Orthorhombic Ni4SnSi3 from first principles

This crystal was derived from Ni4GeSi3 (Cmm2; itself made from NiSi by substitution) by replacing Ge by Sn.

The geometry is from PBEsol (our DFT code, 420 eV cutoff) under symmetry constraints. Values from the hybrid HSE06 (our DFT code), OFR2 (VASP) and r2SCAN (our DFT code) follow a separate relaxation.

Computing times, on virtual CPUs of a shared AMD EPYC server
Method | k-points | One run
PBEsol (our DFT code) | 9×9×8 | 71 s on 1 CPU
OFR2 (VASP) | 9×9×8 | not given
r2SCAN (our DFT code) | 9×9×8 | 80 s on 1 CPU
HSE06 (our DFT code) | 7×7×7 | 67 s on 6 CPUs
One run is the wall time to compute the 8-atom cell from scratch, at fixed geometry with those k-points, plus any analysis of its bands, orbitals and charges, which differs between methods.

The properties listed below are for a state with no moment on Ni. HSE06 tends to make a metal's bands too wide and its moments too large, so a GGA is often nearer to measurement. OFR2 is an orbital-free form of r2SCAN, made for metals, which takes the density's Laplacian in place of the kinetic energy density. The density of states is a broadened average over interpolated bands, and can be 20% or more from the value at the Fermi level itself.

The crystal is orthorhombic (Cmm2). Its primitive cell in POSCAR format:
Ni4SnSi3
1.0
3.3632 -3.0839 0
3.3632 3.0839 0
0 0 4.86
Si Ni Sn
3 4 1
Direct
0.5 0 0.1736
0.5 0.5 0.8368
0 0.5 0.1736
0 0 0.3408
0.5 0 0.6463
0.5 0.5 0.3391
0 0.5 0.6463
0 0 0.8435

Property | PBEsol | HSE06 | OFR2 | r2SCAN
Formation energy (eV/atom) | −0.316 | −0.264 | −0.212 | −0.177
Volume per atom (Å³) | 12.60 | 12.64 | 12.68 | 12.70
Bulk modulus (GPa) | 166 | n/a | n/a | 160
Density of states at E_F (states/eV per atom) | 0.29 | 0.23 | 0.29 | 0.27
Shear modulus (GPa) | 62 | n/a | n/a | 62
Debye temperature from elasticity (K) | 422 | n/a | n/a | 420
Highest phonon at Γ (cm⁻¹) | 348 | n/a | n/a | 349

It has no band gap in PBEsol, and the states at the Fermi level are mainly Ni d and Si p. It has none in HSE06 either.

At 0 K, PBEsol finds no imaginary vibration at the zone centre. The machine-learned potential MACE-MPA-0 relaxes the crystal into a higher symmetry, or very nearly so.